Computed properties of ScSbF6 (C2/m)

ScSbF6 was modelled from InSbF6 (C2/m) by replacing In by Sc.

Method
The geometry is from PBEsol (our DFT code, 420 eV cutoff) under symmetry constraints. Single-point runs followed with the hybrid HSE06 (our DFT code). Values from the machine-learned potential SevenNet-0 and r2SCAN (our DFT code) follow a separate relaxation.

Computing times, on virtual CPUs of a shared AMD EPYC server
Method | k-points | One run
PBEsol (our DFT code) | 6×6×6 | 29 s on 1 CPU
r2SCAN (our DFT code) | 6×6×6 | 21 s on 1 CPU
HSE06 (our DFT code) | 3×3×3 | 24 s on 1 CPU
r2SCAN50 (our DFT code) | 3×3×3 | 53 s on 1 CPU
HSE06+BSE (VASP) | 6×6×6 | not given
SevenNet-0 | n/a | under 1 s on 1 CPU
One run is the wall time to compute the 8-atom cell from scratch, at fixed geometry with those k-points, plus any analysis of its bands, orbitals and charges, which differs between methods. The time of a method with +BSE in its name includes its semilocal bands and screening, but not the run whose gap it borrows.

A machine-learned potential finds that this structure, once disturbed, distorts and gains at least 8 meV per atom. Spin-orbit coupling is left out of the properties listed below, though the crystal holds Sb.

Structure
data_ScSbF6
_symmetry_space_group_name_H-M 'C2/m'
_symmetry_Int_Tables_number 12
_cell_length_a 10.237
_cell_length_b 5.953
_cell_length_c 5.911
_cell_angle_alpha 90
_cell_angle_beta 125.26
_cell_angle_gamma 90
loop_
_atom_site_label
_atom_site_fract_x
_atom_site_fract_y
_atom_site_fract_z
F1 0.2391 0 0.1954
F2 0.0219 0.2393 0.2609
Sc1 0 0 0
Sb1 0 0.5 0.5

Sc has 6 F at 2.01 to 2.02 Å; Sb has 6 F at 2.20 Å.

Stability
At 0 K, PBEsol finds a vibration that is very soft or unstable.

Properties
Property | PBEsol | HSE06 | SevenNet-0 | r2SCAN
Band gap (eV) | 4.30 | 5.75 | n/a | 4.64
Formation energy (eV/atom) | −3.084 | n/a | −3.076 | −3.267
Volume per atom (Å³) | 18.38 | n/a | 18.96 | 17.80
Mean static permittivity | 14.6 | n/a | n/a | 17.5
Harmonic-mean electron mass (m_e) | n/a | n/a | n/a | 1.023
Long-wavelength refractive index | 1.61 | n/a | n/a | 1.59

In PBEsol the gap is nearly direct; the valence edge is mainly F p and Sb s; the conduction edge is mainly Sb p and Sc d. r2SCAN50 typically makes a semiconductor's gap 2.2 eV too wide. The hybrid r2SCAN50 in our DFT code disagrees on the band gap, giving 8.78 eV. Excitons were added by the Bethe-Salpeter equation (HSE06+BSE, in VASP), on PBEsol bands moved rigidly to the gap of HSE06. In tests, such excitons' binding energies lay up to 35% above those of published calculations. The ions are held still. In a polar crystal their screening weakens the real binding, at times severalfold if it is well under 1 eV. The equation's k-mesh and limited bands can put its refractive index 5% off, or 10% near the absorption edge. HSE06's gap is often 1 to 3 eV too narrow in a wide-gap crystal, and about 1 eV in a thin film, which puts the excitons too low by as much, and an index up to 15% too high. In HSE06+BSE, the lowest direct exciton's binding energy is 0.97 eV, the lowest bright exciton's energy is 4.78 eV and the mean refractive index at 589 nm is 1.74. The binding energy counts from the smallest direct gap, and that exciton is bright.